Relaxed structures from a DFT study of N on O's site in ZrO2 (Pca21)

They can include metastable forms and reference structures, such as a clean host or a free molecule. Learned potentials proposed many of the starting structures, and made any amorphous part.

A periodic cell (NO63Zr32, charge +2, net moment 1 μB), relaxed in HSE06:
96
Lattice="10.5722 0 0 5.2861 -10.1442 0 5.2861 0 -10.1948" pbc="T T T"
Zr 16.031 -8.965 -10.193
Zr 10.737 -3.903 -10.177
Zr 16.021 -3.885 -10.191
Zr 8.095 -1.187 -10.17
O 19.907 -10.044 -8.955
O 11.997 -10.11 -8.908
O 14.701 -9.994 -8.888
O 17.322 -5.279 -8.903
O 9.331 -4.917 -8.9
O 14.676 -4.926 -8.902
O 11.987 -0.247 -8.904
O 12.021 -5.3 -8.847
N 10.331 -7.763 -8.576
O 16.702 -7.917 -8.42
O 8.996 -7.476 -8.422
O 13.899 -7.338 -8.426
O 6.019 -2.828 -8.417
O 8.63 -2.178 -8.352
O 13.938 -2.225 -8.384
O 11.271 -2.942 -8.347
Zr 18.268 -9.101 -7.61
Zr 13.197 -9.033 -7.566
Zr 15.7 -6.274 -7.635
Zr 7.73 -3.872 -7.646
Zr 13.095 -3.871 -7.613
Zr 10.421 -1.251 -7.632
Zr 5.133 -1.173 -7.637
Zr 10.448 -5.986 -7.446
O 9.161 -9.952 -6.367
O 6.473 -5.247 -6.366
O 14.427 -4.921 -6.355
O 6.52 -0.161 -6.362
O 11.792 -0.176 -6.368
O 14.448 -10.006 -6.338
O 11.811 -5.132 -6.264
O 9.104 -4.844 -6.329
O 12.408 -7.838 -6.029
O 7.215 -7.931 -5.881
O 15.104 -7.34 -5.898
O 4.583 -2.204 -5.86
O 9.855 -7.211 -5.794
O 7.204 -2.868 -5.843
O 12.516 -2.815 -5.82
O 9.869 -2.191 -5.8
Zr 16.043 -8.953 -5.062
Zr 10.743 -8.934 -5.1
Zr 8.084 -6.275 -5.061
Zr 13.384 -6.255 -5.082
Zr 5.457 -3.878 -5.08
Zr 8.083 -1.219 -5.06
Zr 13.42 -1.188 -5.063
Zr 10.751 -3.81 -4.99
O 9.402 -9.959 -3.801
O 14.67 -9.98 -3.818
O 6.736 -5.241 -3.803
O 12.043 -5.233 -3.775
O 9.383 -4.904 -3.792
O 14.672 -4.906 -3.813
O 12.038 -0.163 -3.82
O 6.744 -0.149 -3.817
O 13.961 -7.305 -3.368
O 6.033 -7.938 -3.305
O 11.333 -7.91 -3.342
O 8.655 -7.285 -3.275
O 6.031 -2.852 -3.289
O 3.395 -2.205 -3.287
O 8.67 -2.236 -3.293
O 11.33 -2.862 -3.246
Zr 13.057 -8.94 -2.557
Zr 5.137 -6.267 -2.553
Zr 10.41 -1.196 -2.564
Zr 7.792 -8.964 -2.524
Zr 10.416 -6.265 -2.546
Zr 7.772 -3.904 -2.525
Zr 13.086 -3.87 -2.53
Zr 5.141 -1.188 -2.527
O 14.421 -10.008 -1.304
O 11.798 -5.259 -1.252
O 3.859 -4.904 -1.27
O 9.144 -4.913 -1.255
O 1.232 -0.246 -1.29
O 6.502 -0.169 -1.261
O 9.137 -9.979 -1.242
O 6.486 -5.267 -1.245
O 4.483 -7.323 -0.851
O 12.486 -7.926 -0.763
O 9.836 -7.309 -0.759
O 9.849 -2.224 -0.752
O 7.135 -7.947 -0.717
O 1.948 -2.89 -0.705
O 7.198 -2.901 -0.718
O 4.564 -2.216 -0.716
Zr 5.362 -9.046 -0.152
Zr 13.352 -6.213 -0.081
Zr 8.093 -6.282 0
Zr 8.092 -1.228 -0.002

A periodic cell (NO63Zr32, charge +1), relaxed in HSE06:
96
Lattice="10.5722 0 0 5.2861 -10.1442 0 5.2861 0 -10.1948" pbc="T T T"
Zr 16.023 -3.896 -10.165
Zr 10.746 -3.845 -10.194
O 12.02 -5.124 -8.956
O 14.645 -9.923 -8.88
O 19.972 -9.949 -8.908
O 17.362 -5.237 -8.888
O 14.667 -5.107 -8.908
O 9.376 -4.855 -8.912
O 6.698 -0.237 -8.908
O 12.029 -0.143 -8.911
N 11.626 -7.753 -8.478
O 13.081 -7.403 -8.527
O 16.518 -7.894 -8.407
O 8.77 -7.314 -8.428
O 11.298 -2.827 -8.377
O 8.642 -2.158 -8.367
O 13.957 -2.243 -8.42
O 5.982 -2.924 -8.342
Zr 5.099 -1.206 -7.655
Zr 18.352 -8.95 -7.647
Zr 10.409 -6.179 -7.637
Zr 15.846 -6.181 -7.56
Zr 13.068 -3.883 -7.627
Zr 7.8 -3.838 -7.629
Zr 10.435 -1.183 -7.626
Zr 13.04 -9.175 -7.536
O 9.124 -9.969 -6.375
O 11.815 -5.255 -6.367
O 9.153 -4.881 -6.35
O 14.46 -4.896 -6.368
O 6.468 -0.21 -6.351
O 11.79 -0.153 -6.367
O 14.442 -10.036 -6.304
O 6.533 -5.21 -6.338
O 15.083 -7.331 -5.982
O 7.19 -7.883 -5.903
O 9.867 -7.275 -5.862
O 12.521 -8.005 -5.757
O 7.229 -2.863 -5.808
O 12.513 -2.868 -5.842
O 4.565 -2.2 -5.839
O 9.878 -2.232 -5.827
Zr 16.023 -8.958 -5.101
Zr 10.745 -8.933 -5.073
Zr 8.127 -6.256 -5.072
Zr 13.388 -6.28 -5.102
Zr 5.454 -3.85 -5.065
Zr 10.765 -3.885 -5.072
Zr 13.391 -1.188 -5.086
Zr 8.12 -1.227 -5.025
O 9.383 -9.976 -3.822
O 14.684 -9.973 -3.791
O 12.034 -5.254 -3.807
O 6.747 -5.229 -3.818
O 9.394 -4.903 -3.805
O 14.672 -4.911 -3.824
O 6.745 -0.17 -3.801
O 12.023 -0.168 -3.827
O 6.029 -7.909 -3.382
O 11.289 -7.939 -3.259
O 8.677 -7.28 -3.312
O 13.963 -7.288 -3.325
O 11.313 -2.863 -3.283
O 6.02 -2.845 -3.289
O 3.379 -2.209 -3.281
O 8.679 -2.208 -3.265
Zr 7.775 -8.953 -2.575
Zr 5.13 -6.27 -2.564
Zr 13.069 -8.95 -2.541
Zr 10.424 -6.26 -2.518
Zr 7.771 -3.874 -2.549
Zr 13.058 -3.882 -2.538
Zr 5.136 -1.164 -2.538
Zr 10.433 -1.185 -2.523
O 9.136 -9.951 -1.27
O 14.418 -9.983 -1.269
O 6.488 -5.221 -1.287
O 3.857 -4.89 -1.27
O 9.136 -4.859 -1.268
O 1.222 -0.156 -1.27
O 6.496 -0.157 -1.264
O 11.775 -5.24 -1.246
O 7.158 -7.895 -0.886
O 4.549 -7.294 -0.797
O 7.209 -2.839 -0.759
O 12.48 -7.91 -0.744
O 9.789 -7.272 -0.708
O 1.923 -2.865 -0.718
O 4.568 -2.169 -0.725
O 9.877 -2.204 -0.716
Zr 7.994 -6.207 -0.103
Zr 5.494 -8.936 -0.021
Zr 10.736 -8.938 -0.009
Zr 13.408 -6.25 -0.007
Zr 2.818 -1.182 -0.009
Zr 8.104 -1.175 -0.005

A periodic cell (NO63Zr32, net moment 1 μB), relaxed in HSE06:
96
Lattice="10.5722 0 0 5.2861 -10.1442 0 5.2861 0 -10.1948" pbc="T T T"
Zr 16.025 -8.955 -10.189
Zr 13.375 -6.257 -10.19
Zr 18.665 -6.259 -10.189
Zr 16.021 -3.887 -10.187
Zr 8.099 -1.192 -10.189
Zr 13.38 -1.187 -10.188
O 14.666 -9.978 -8.911
O 19.959 -9.945 -8.913
O 11.997 -5.252 -8.906
O 17.288 -5.247 -8.914
O 9.345 -4.862 -8.92
O 14.645 -4.901 -8.914
O 6.731 -0.206 -8.921
O 12.023 -0.165 -8.915
N 11.298 -7.922 -8.38
O 16.566 -7.939 -8.377
O 8.639 -7.255 -8.37
O 13.899 -7.282 -8.384
O 5.993 -2.874 -8.378
O 11.293 -2.87 -8.385
O 8.648 -2.197 -8.371
O 13.934 -2.195 -8.382
Zr 13.076 -8.989 -7.636
Zr 18.343 -8.946 -7.64
Zr 15.689 -6.255 -7.636
Zr 10.375 -6.177 -7.623
Zr 7.746 -3.871 -7.642
Zr 13.053 -3.878 -7.634
Zr 5.129 -1.175 -7.647
Zr 10.419 -1.192 -7.634
O 9.14 -9.962 -6.37
O 6.477 -5.242 -6.365
O 11.771 -5.228 -6.352
O 14.413 -4.899 -6.366
O 6.495 -0.169 -6.371
O 11.786 -0.168 -6.37
O 14.44 -9.986 -6.35
O 9.109 -4.876 -6.349
O 12.53 -7.965 -5.779
O 7.215 -7.938 -5.83
O 9.859 -7.259 -5.824
O 15.147 -7.276 -5.837
O 7.206 -2.86 -5.831
O 12.501 -2.858 -5.835
O 4.571 -2.2 -5.838
O 9.862 -2.206 -5.828
Zr 16.027 -8.959 -5.091
Zr 10.749 -8.939 -5.098
Zr 8.091 -6.26 -5.082
Zr 13.38 -6.265 -5.087
Zr 5.447 -3.879 -5.09
Zr 10.74 -3.875 -5.072
Zr 8.098 -1.19 -5.084
Zr 13.39 -1.18 -5.098
O 9.374 -9.965 -3.82
O 14.66 -9.971 -3.812
O 6.73 -5.241 -3.816
O 12.018 -5.244 -3.808
O 9.374 -4.9 -3.809
O 14.66 -4.899 -3.816
O 6.729 -0.174 -3.815
O 12.017 -0.172 -3.826
O 6.008 -7.942 -3.286
O 11.285 -7.942 -3.271
O 8.647 -7.273 -3.278
O 13.935 -7.274 -3.284
O 6.006 -2.865 -3.282
O 11.296 -2.868 -3.277
O 3.365 -2.202 -3.287
O 8.653 -2.211 -3.289
Zr 7.773 -8.963 -2.552
Zr 13.051 -8.953 -2.545
Zr 5.12 -6.262 -2.544
Zr 10.41 -6.259 -2.537
Zr 7.766 -3.885 -2.543
Zr 13.058 -3.883 -2.539
Zr 5.126 -1.181 -2.546
Zr 10.409 -1.189 -2.545
O 9.135 -9.966 -1.267
O 14.409 -9.986 -1.278
O 6.489 -5.244 -1.266
O 11.776 -5.245 -1.264
O 3.848 -4.899 -1.268
O 9.131 -4.896 -1.265
O 1.217 -0.184 -1.287
O 6.487 -0.172 -1.267
O 4.549 -7.284 -0.765
O 7.205 -7.936 -0.741
O 12.494 -7.94 -0.731
O 9.851 -7.271 -0.728
O 1.929 -2.874 -0.728
O 7.214 -2.865 -0.736
O 4.572 -2.203 -0.739
O 9.859 -2.202 -0.734
Zr 5.456 -8.962 -0.038
Zr 5.45 -3.88 -0.001

A periodic cell (NO63Zr32, charge -1), relaxed in HSE06:
96
Lattice="10.5722 0 0 5.2861 -10.1442 0 5.2861 0 -10.1948" pbc="T T T"
Zr 16.016 -8.956 -10.188
Zr 13.361 -6.28 -10.155
Zr 18.673 -6.259 -10.188
Zr 10.733 -3.88 -10.177
Zr 16.018 -3.89 -10.179
Zr 13.378 -1.182 -10.191
Zr 10.768 -8.909 -10.131
O 14.645 -9.976 -8.929
O 19.924 -9.985 -8.925
O 12.04 -5.192 -8.917
O 17.303 -5.248 -8.912
O 9.376 -4.906 -8.92
O 14.668 -4.896 -8.905
O 6.722 -0.243 -8.915
O 12.004 -0.174 -8.921
O 16.579 -7.95 -8.378
N 11.331 -7.934 -8.399
O 8.618 -7.271 -8.383
O 13.986 -7.269 -8.383
O 5.999 -2.887 -8.365
O 11.293 -2.851 -8.375
O 8.655 -2.218 -8.388
O 13.938 -2.204 -8.381
Zr 18.345 -8.96 -7.651
Zr 12.995 -8.931 -7.662
Zr 10.44 -6.304 -7.654
Zr 5.13 -1.182 -7.652
Zr 15.705 -6.261 -7.64
Zr 7.777 -3.891 -7.635
Zr 13.058 -3.874 -7.631
Zr 10.396 -1.176 -7.641
O 9.143 -9.969 -6.372
O 14.44 -9.976 -6.358
O 6.496 -5.245 -6.358
O 11.789 -5.248 -6.359
O 14.429 -4.894 -6.363
O 6.498 -0.186 -6.359
O 11.79 -0.18 -6.375
O 9.122 -4.879 -6.34
O 12.522 -7.957 -5.78
O 7.218 -7.944 -5.838
O 9.86 -7.262 -5.804
O 15.152 -7.267 -5.826
O 7.212 -2.862 -5.83
O 12.5 -2.871 -5.819
O 4.568 -2.204 -5.833
O 9.86 -2.208 -5.833
Zr 10.747 -8.95 -5.102
Zr 16.022 -8.963 -5.107
Zr 8.1 -6.259 -5.091
Zr 13.385 -6.255 -5.089
Zr 5.458 -3.88 -5.093
Zr 10.733 -3.894 -5.091
Zr 8.105 -1.18 -5.095
Zr 13.386 -1.186 -5.098
O 9.373 -9.976 -3.829
O 14.66 -9.969 -3.816
O 6.733 -5.239 -3.811
O 12.014 -5.245 -3.811
O 9.374 -4.9 -3.8
O 14.66 -4.898 -3.817
O 6.73 -0.173 -3.814
O 12.009 -0.176 -3.83
O 5.999 -7.936 -3.307
O 11.278 -7.946 -3.27
O 8.645 -7.279 -3.287
O 13.926 -7.271 -3.28
O 6.002 -2.866 -3.285
O 11.284 -2.868 -3.277
O 3.356 -2.201 -3.282
O 8.647 -2.208 -3.286
Zr 7.754 -8.961 -2.556
Zr 13.051 -8.955 -2.539
Zr 5.119 -6.264 -2.541
Zr 10.398 -6.269 -2.532
Zr 7.765 -3.884 -2.531
Zr 13.044 -3.881 -2.541
Zr 5.124 -1.183 -2.547
Zr 10.408 -1.179 -2.529
O 9.132 -9.969 -1.282
O 14.389 -10 -1.285
O 6.469 -5.24 -1.261
O 11.766 -5.246 -1.265
O 3.836 -4.893 -1.271
O 9.111 -4.913 -1.251
O 1.213 -0.176 -1.272
O 6.476 -0.17 -1.269
O 7.224 -7.926 -0.794
O 4.548 -7.28 -0.766
O 12.493 -7.941 -0.732
O 9.856 -7.276 -0.729
O 1.924 -2.875 -0.73
O 7.207 -2.861 -0.741
O 4.57 -2.202 -0.742
O 9.854 -2.215 -0.734
Zr 2.805 -1.186 -0.004

A periodic cell (NO63Zr32, charge +5), relaxed in DD-RSH-CAM:
96
Lattice="10.5722 0 0 5.2861 -10.1442 0 5.2861 0 -10.1948" pbc="T T T"
Zr 8.033 -1.217 -10.17
Zr 13.365 -1.207 -10.166
O 12.008 -10.026 -8.953
O 11.89 -5.31 -8.952
O 9.204 -4.669 -9.001
O 14.767 -10.025 -8.911
O 19.979 -9.942 -8.9
O 17.252 -5.216 -8.894
O 14.596 -4.951 -8.914
O 12.056 -0.155 -8.909
O 16.643 -7.868 -8.467
O 5.999 -2.758 -8.454
O 13.826 -7.366 -8.446
O 8.901 -7.26 -8.424
O 11.284 -2.924 -8.436
O 13.937 -2.211 -8.394
O 8.577 -2.075 -8.311
Zr 10.219 -5.836 -7.795
Zr 13.371 -9.155 -7.731
Zr 13.051 -3.881 -7.66
Zr 7.648 -3.781 -7.652
Zr 18.341 -8.937 -7.644
Zr 15.693 -6.247 -7.627
Zr 10.501 -1.258 -7.619
Zr 5.108 -1.142 -7.604
N 11.406 -7.365 -6.629
O 11.735 -5.228 -6.357
O 9.059 -4.986 -6.385
O 14.417 -4.841 -6.352
O 6.569 -0.122 -6.373
O 11.808 -0.133 -6.372
O 14.507 -10.01 -6.335
O 9.143 -9.92 -6.297
O 6.403 -5.188 -6.347
O 10.327 -7.469 -6.054
O 12.369 -7.859 -6.034
O 7.255 -7.846 -5.932
O 15.047 -7.333 -5.915
O 12.479 -2.851 -5.906
O 9.857 -2.27 -5.878
O 7.172 -2.849 -5.839
O 4.575 -2.128 -5.838
Zr 16.066 -8.949 -5.07
Zr 5.431 -3.799 -5.064
Zr 8.16 -1.242 -5.103
Zr 13.337 -1.229 -5.07
Zr 7.925 -6.185 -5
Zr 13.532 -6.097 -4.98
Zr 10.746 -3.871 -5.029
Zr 10.703 -9.314 -4.852
O 14.69 -9.994 -3.82
O 6.732 -5.193 -3.792
O 12.054 -5.238 -3.796
O 9.392 -4.98 -3.845
O 14.707 -4.939 -3.81
O 6.766 -0.248 -3.8
O 12.053 -0.127 -3.818
O 9.369 -10.127 -3.699
O 8.747 -7.409 -3.493
O 11.356 -7.973 -3.41
O 6.086 -7.872 -3.362
O 13.991 -7.329 -3.365
O 8.694 -2.266 -3.364
O 6.014 -2.881 -3.257
O 11.327 -2.849 -3.339
O 3.381 -2.31 -3.335
Zr 13.068 -8.954 -2.55
Zr 10.416 -6.31 -2.564
Zr 10.4 -1.23 -2.568
Zr 7.784 -8.955 -2.509
Zr 5.137 -6.303 -2.489
Zr 7.793 -3.864 -2.517
Zr 13.038 -3.872 -2.485
Zr 5.106 -1.305 -2.414
O 14.398 -10.003 -1.274
O 11.728 -5.257 -1.253
O 6.496 -5.241 -1.283
O 3.819 -4.961 -1.286
O 9.119 -4.943 -1.289
O 1.157 -0.206 -1.298
O 6.468 -0.159 -1.268
O 9.067 -10.016 -1.208
O 9.758 -7.363 -0.86
O 7.084 -7.92 -0.771
O 12.456 -7.9 -0.823
O 4.505 -7.321 -0.777
O 12.43 -2.861 -0.753
O 7.142 -2.824 -0.783
O 9.783 -2.252 -0.804
O 4.459 -2.255 -0.723
Zr 5.344 -9.056 -0.165
Zr 5.458 -3.881 -0.078
Zr 10.759 -8.956 -0.026
Zr 8.075 -6.291 -0.04
Zr 13.3 -6.242 -0.023
Zr 10.677 -3.899 -0.006

A periodic cell (NO63Zr32, charge +4, net moment 1 μB), relaxed in DD-RSH-CAM:
96
Lattice="10.5722 0 0 5.2861 -10.1442 0 5.2861 0 -10.1948" pbc="T T T"
Zr 16.036 -8.965 -10.171
Zr 13.388 -6.297 -10.181
Zr 10.741 -3.926 -10.154
Zr 15.961 -3.841 -10.162
Zr 8.18 -1.26 -10.166
Zr 13.391 -1.215 -10.18
N 9.948 -7.477 -9.1
O 12.069 -10.128 -8.897
O 14.761 -10.03 -8.871
O 19.995 -10.023 -8.901
O 17.247 -5.218 -8.885
O 9.295 -4.893 -8.895
O 14.646 -4.95 -8.9
O 12.047 -0.217 -8.884
O 11.998 -5.328 -8.839
O 8.762 -7.371 -8.51
O 13.918 -7.371 -8.456
O 16.68 -7.893 -8.438
O 11.3 -2.939 -8.386
O 6.031 -2.797 -8.425
O 13.965 -2.251 -8.43
O 8.674 -2.194 -8.354
Zr 18.262 -9.094 -7.552
Zr 15.674 -6.278 -7.602
Zr 13.092 -3.874 -7.608
Zr 7.725 -3.842 -7.643
Zr 10.459 -1.27 -7.598
Zr 5.124 -1.2 -7.579
Zr 13.26 -9.039 -7.529
Zr 10.427 -5.963 -7.433
O 6.465 -5.233 -6.359
O 14.382 -4.963 -6.351
O 6.511 -0.137 -6.362
O 9.126 -9.991 -6.335
O 14.457 -10.03 -6.31
O 11.774 -5.127 -6.258
O 9.116 -4.856 -6.342
O 11.769 -0.147 -6.345
O 12.397 -7.817 -6.072
O 9.811 -7.286 -5.965
O 7.178 -7.904 -5.883
O 15.072 -7.361 -5.878
O 7.194 -2.841 -5.873
O 12.497 -2.792 -5.867
O 4.553 -2.232 -5.871
O 9.861 -2.21 -5.803
Zr 10.741 -8.941 -5.107
Zr 8.096 -6.278 -5.08
Zr 5.467 -3.858 -5.096
Zr 8.087 -1.228 -5.05
Zr 16.043 -8.943 -5.022
Zr 13.365 -6.276 -5.044
Zr 10.765 -3.798 -4.971
Zr 13.403 -1.203 -5.031
O 9.432 -9.975 -3.788
O 14.668 -9.988 -3.808
O 6.754 -5.245 -3.803
O 12.085 -5.204 -3.756
O 9.408 -4.935 -3.804
O 14.71 -4.898 -3.842
O 6.75 -0.145 -3.816
O 12.061 -0.122 -3.805
O 11.393 -7.858 -3.437
O 8.698 -7.328 -3.356
O 6.052 -7.916 -3.256
O 14.037 -7.296 -3.271
O 6.062 -2.846 -3.32
O 11.379 -2.824 -3.27
O 8.705 -2.258 -3.31
O 3.426 -2.221 -3.292
Zr 5.212 -6.172 -2.658
Zr 13.056 -8.946 -2.561
Zr 10.413 -6.276 -2.552
Zr 10.405 -1.203 -2.588
Zr 7.845 -8.968 -2.524
Zr 7.783 -3.882 -2.504
Zr 13.104 -3.854 -2.505
Zr 5.17 -1.192 -2.53
O 14.492 -9.945 -1.281
O 11.697 -5.204 -1.252
O 3.83 -5.066 -1.299
O 9.103 -4.931 -1.253
O 1.309 -0.348 -1.302
O 6.531 -0.146 -1.252
O 9.166 -10.01 -1.23
O 6.459 -5.276 -1.239
O 12.477 -7.86 -0.829
O 9.796 -7.352 -0.816
O 4.563 -2.288 -0.762
O 9.848 -2.191 -0.779
O 7.089 -7.982 -0.707
O 1.97 -2.944 -0.673
O 7.202 -2.877 -0.736
O 4.505 -7.336 -0.198
Zr 5.555 -9.286 -0.108
Zr 13.134 -6.122 -0.061

A periodic cell (NO63Zr32, charge +3), relaxed in DD-RSH-CAM:
96
Lattice="10.5722 0 0 5.2861 -10.1442 0 5.2861 0 -10.1948" pbc="T T T"
Zr 16.045 -8.96 -10.175
Zr 13.378 -6.3 -10.18
Zr 10.738 -3.902 -10.166
Zr 15.977 -3.862 -10.164
Zr 8.137 -1.225 -10.165
Zr 13.38 -1.229 -10.176
N 10.132 -7.439 -9.124
O 12.046 -10.109 -8.896
O 19.969 -10.051 -8.904
O 14.754 -10.011 -8.876
O 12.015 -5.276 -8.858
O 17.276 -5.226 -8.882
O 14.667 -4.957 -8.893
O 9.294 -4.847 -8.901
O 12.044 -0.204 -8.89
O 8.846 -7.41 -8.506
O 16.689 -7.883 -8.438
O 13.897 -7.36 -8.436
O 11.296 -2.908 -8.394
O 6.028 -2.804 -8.425
O 13.957 -2.262 -8.425
O 8.649 -2.169 -8.35
Zr 18.293 -9.07 -7.581
Zr 15.684 -6.28 -7.6
Zr 13.084 -3.884 -7.606
Zr 7.733 -3.838 -7.637
Zr 10.449 -1.255 -7.602
Zr 5.125 -1.204 -7.588
Zr 13.243 -9.048 -7.539
Zr 10.391 -5.998 -7.506
O 6.45 -5.228 -6.356
O 11.774 -0.15 -6.35
O 6.502 -0.148 -6.36
O 9.13 -9.992 -6.341
O 14.456 -10.029 -6.31
O 11.768 -5.157 -6.286
O 14.379 -4.962 -6.343
O 9.093 -4.876 -6.35
O 12.417 -7.852 -6.03
O 7.191 -7.907 -5.886
O 15.084 -7.358 -5.872
O 9.826 -7.29 -5.936
O 7.189 -2.845 -5.858
O 12.492 -2.809 -5.859
O 4.55 -2.236 -5.871
O 9.855 -2.226 -5.815
Zr 10.737 -8.944 -5.096
Zr 8.103 -6.285 -5.076
Zr 5.457 -3.867 -5.085
Zr 16.049 -8.949 -5.032
Zr 13.367 -6.283 -5.048
Zr 10.763 -3.83 -5.001
Zr 8.089 -1.228 -5.047
Zr 13.398 -1.201 -5.04
O 9.427 -9.988 -3.791
O 14.682 -9.997 -3.804
O 6.749 -5.253 -3.795
O 12.077 -5.216 -3.765
O 9.406 -4.935 -3.806
O 14.71 -4.913 -3.828
O 6.755 -0.151 -3.812
O 12.058 -0.131 -3.807
O 11.373 -7.872 -3.407
O 6.039 -7.921 -3.257
O 8.691 -7.328 -3.34
O 14.019 -7.301 -3.257
O 6.052 -2.852 -3.311
O 11.362 -2.84 -3.28
O 8.695 -2.254 -3.308
O 3.416 -2.229 -3.298
Zr 13.05 -8.952 -2.555
Zr 5.2 -6.191 -2.618
Zr 10.421 -1.213 -2.57
Zr 7.818 -8.965 -2.504
Zr 10.413 -6.277 -2.539
Zr 7.785 -3.887 -2.511
Zr 13.094 -3.863 -2.503
Zr 5.158 -1.195 -2.524
O 14.456 -9.971 -1.278
O 3.828 -5.022 -1.289
O 9.107 -4.933 -1.253
O 1.281 -0.312 -1.291
O 6.511 -0.149 -1.253
O 9.155 -10.003 -1.231
O 6.465 -5.255 -1.246
O 11.724 -5.223 -1.243
O 12.496 -7.875 -0.815
O 9.817 -7.341 -0.796
O 4.549 -2.262 -0.753
O 9.844 -2.212 -0.773
O 7.127 -7.968 -0.719
O 1.949 -2.915 -0.695
O 7.192 -2.872 -0.749
O 4.571 -7.29 -0.31
Zr 5.454 -9.205 -0.093
Zr 13.207 -6.157 -0.029

A periodic cell (NO63Zr32, charge +2, net moment 1 μB), relaxed in DD-RSH-CAM:
96
Lattice="10.5722 0 0 5.2861 -10.1442 0 5.2861 0 -10.1948" pbc="T T T"
Zr 16.029 -8.959 -10.181
Zr 13.378 -6.284 -10.185
Zr 10.732 -3.893 -10.165
Zr 16.015 -3.881 -10.176
Zr 8.087 -1.191 -10.155
Zr 13.375 -1.236 -10.181
O 12.023 -10.089 -8.904
O 19.933 -10.068 -8.946
O 14.725 -10.01 -8.879
O 17.34 -5.256 -8.895
O 9.352 -4.925 -8.895
O 14.696 -4.947 -8.895
O 12.009 -0.231 -8.896
O 12.041 -5.283 -8.838
N 10.311 -7.748 -8.589
O 13.909 -7.359 -8.451
O 16.709 -7.897 -8.439
O 8.979 -7.482 -8.446
O 11.293 -2.916 -8.375
O 6.037 -2.809 -8.436
O 13.956 -2.25 -8.411
O 8.648 -2.198 -8.374
Zr 18.263 -9.094 -7.59
Zr 13.212 -9.032 -7.551
Zr 15.704 -6.278 -7.62
Zr 7.737 -3.866 -7.633
Zr 13.096 -3.866 -7.599
Zr 10.425 -1.257 -7.619
Zr 5.135 -1.184 -7.622
Zr 10.444 -5.989 -7.432
O 9.14 -9.972 -6.36
O 6.444 -5.227 -6.359
O 11.764 -0.152 -6.362
O 6.496 -0.141 -6.359
O 14.429 -10.03 -6.324
O 11.79 -5.113 -6.252
O 9.08 -4.87 -6.325
O 14.399 -4.943 -6.347
O 12.397 -7.823 -6.046
O 7.197 -7.912 -5.899
O 15.088 -7.362 -5.922
O 7.189 -2.846 -5.866
O 4.568 -2.227 -5.879
O 9.839 -7.239 -5.816
O 12.5 -2.793 -5.845
O 9.854 -2.217 -5.823
Zr 10.743 -8.931 -5.084
Zr 13.379 -6.264 -5.065
Zr 5.456 -3.872 -5.064
Zr 16.036 -8.946 -5.046
Zr 8.082 -6.283 -5.05
Zr 10.747 -3.805 -4.975
Zr 8.081 -1.227 -5.046
Zr 13.418 -1.191 -5.05
O 9.43 -9.979 -3.792
O 14.699 -10.004 -3.806
O 6.764 -5.222 -3.794
O 12.07 -5.213 -3.763
O 9.411 -4.926 -3.787
O 14.7 -4.926 -3.805
O 6.774 -0.129 -3.809
O 12.067 -0.14 -3.815
O 11.351 -7.888 -3.366
O 13.981 -7.332 -3.39
O 6.053 -7.913 -3.325
O 8.672 -7.308 -3.298
O 6.054 -2.828 -3.311
O 11.356 -2.834 -3.27
O 8.697 -2.263 -3.32
O 3.416 -2.226 -3.31
Zr 7.795 -8.959 -2.509
Zr 13.062 -8.932 -2.542
Zr 5.143 -6.275 -2.54
Zr 10.42 -6.273 -2.532
Zr 7.78 -3.899 -2.51
Zr 13.094 -3.862 -2.516
Zr 5.149 -1.195 -2.511
Zr 10.415 -1.202 -2.544
O 14.403 -10.02 -1.288
O 3.838 -4.923 -1.264
O 9.126 -4.93 -1.251
O 1.213 -0.229 -1.284
O 6.48 -0.15 -1.254
O 9.115 -9.998 -1.233
O 6.463 -5.246 -1.236
O 11.776 -5.242 -1.243
O 4.462 -7.342 -0.873
O 12.463 -7.898 -0.791
O 9.819 -7.332 -0.782
O 9.833 -2.246 -0.774
O 7.118 -7.926 -0.736
O 1.93 -2.869 -0.728
O 7.181 -2.878 -0.744
O 4.545 -2.234 -0.738
Zr 5.353 -9.046 -0.144
Zr 13.34 -6.212 -0.072
